Relaxed structures: Ta2NbVO10

In Ta2NbVO10, every V atom was replaced by P, As, Sb or Bi. Each began in the structure of Ta2NbVO10, and the atoms and the lattice relaxed within its symmetry.

Ta2NbPO10 (Amm2), held on the lattice of Ta2NbVO10, relaxed in PBE:
{"group": "Amm2", "cell": {"a": 7.074, "b": 7.107, "c": 9.323}, "sites": [["Nb", "2a", 0, 0, 0.1829], ["O", "2a", 0, 0, 0.964], ["O", "2b", 0.5, 0, 0.5159], ["O", "4c", 0.1977, 0, 0.7218], ["O", "4c", 0.289, 0, 0.1834], ["O", "4d", 0, 0.2225, 0.284], ["O", "4e", 0.5, 0.2208, 0.8226], ["P", "2a", 0, 0, 0.7963], ["Ta", "2b", 0.5, 0, 0.3002], ["Ta", "2b", 0.5, 0, 0.7171]]}
